Tetragonal Ca2SnS2Se2 from first principles

This crystal was built from Ba2HfS2Se2 (I4/mmm) by replacing Ba by Ca, then replacing Hf by Sn.

Method
r2SCAN: meta-GGA DFT (VASP), gave the structure
PBEsol: plane-wave DFT (VASP), relaxed for itself
PBEsol+SOC: plane-wave DFT (GPAW), at the r2SCAN geometry
PET-OMat-S: machine-learned potential, relaxed for itself

Computing times, on virtual CPUs of a shared Intel Xeon server
Method | k-points | One run
r2SCAN (VASP) | 8×8×8 | not given
r2SCAN (GPAW) | 8×8×8 | 5.8 min on 8 CPUs
PBEsol (VASP) | 8×8×8 | not given
PBEsol+SOC (GPAW) | 8×8×8 | 6.4 min on 2 CPUs
OFR2 (VASP) | 8×8×8 | not given
r2SCAN+rVV10 (VASP) | 8×8×8 | not given
PET-OMat-S | n/a | under 1 s on 1 CPU
One run is the wall time to compute the 7-atom cell from scratch, at fixed geometry with those k-points, plus any analysis of its bands, orbitals and charges, which differs between methods.

A machine-learned potential finds that this structure, once disturbed, distorts and gains at least 267 meV per atom. The formation energy's elemental references include the S8 molecule. The density of states is a broadened average over interpolated bands, and can be 20% or more from the value at the Fermi level itself.

Structure
The crystal is tetragonal (I4/mmm). Its primitive cell in JSON:
{"lattice_angstrom": [[0.0, -4.9425, 0.0], [-4.9425, 0.0, 0.0], [2.4712, -2.4712, -7.4755]], "species": ["S", "S", "Se", "Se", "Ca", "Ca", "Sn"], "fractional": [[0.5, 0.0, 0.0], [0.0, 0.5, 0.0], [0.1751, 0.8249, 0.6498], [0.8249, 0.1751, 0.3502], [0.3674, 0.6326, 0.2652], [0.6326, 0.3674, 0.7348], [0.0, 0.0, 0.0]]}

Properties
Property | Method and value
Formation energy (eV/atom) | r2SCAN gives −1.221, PBEsol gives −1.048, PET-OMat-S gives −1.018
Volume per atom (Å³) | r2SCAN gives 26.09, PBEsol gives 25.56, PET-OMat-S gives 26.67
Density of states at E_F (states/eV per atom) | r2SCAN gives 0.22, PBEsol gives 0.40, PBEsol+SOC gives 0.38

It has no band gap in r2SCAN, and the states at the Fermi level are mainly Se p.

Stability
At 0 K, PET-OMat-S finds it unstable, with imaginary vibration at the zone centre (down to 88i cm⁻¹).